Computed properties of K4AgAlSn2 (C2/m)

K4AgAlSn2 was derived from Na4AgAlSn2 (C2/m; itself made from Na2HgPb by substitution) by replacing Na by K.

We optimised the atoms and lattice with plane-wave PBEsol in VASP, keeping the symmetry. For comparison we relaxed it with the machine-learned potential PET-OMAD-S.

Computing times, on virtual CPUs of a shared server
Method | k-points | One run
PBEsol (VASP) | 6×6×7 | 2.6 min on 6 CPUs
PET-OMAD-S | n/a | under 1 s on 1 CPU
One run is the wall time to compute the 8-atom cell from scratch, at fixed geometry with those k-points, plus any analysis of its bands, orbitals and charges, which differs between methods.

data_K4AgAlSn2
_symmetry_space_group_name_H-M 'C2/m'
_symmetry_Int_Tables_number 12
_cell_length_a 8.36
_cell_length_b 10.777
_cell_length_c 6.106
_cell_angle_alpha 90
_cell_angle_beta 92.46
_cell_angle_gamma 90
loop_
_atom_site_label
_atom_site_fract_x
_atom_site_fract_y
_atom_site_fract_z
K1 0.3529 0.1727 0.2476
Al1 0 0 0.5
Ag1 0 0 0
Sn1 0.7379 0 0.2569

Property | PBEsol | PET-OMAD-S
Band gap (eV) | 0.23 | n/a
Formation energy (eV/atom) | −0.147 | −0.147
Volume per atom (Å³) | 34.35 | 34.28
Bulk modulus (GPa) | n/a | 15

Local-orbital revPBE in the program SIESTA disagrees on the volume per atom, giving 37.51 Å³.

At 0 K, PET-OMAD-S finds no imaginary vibration in a supercell of 64 atoms.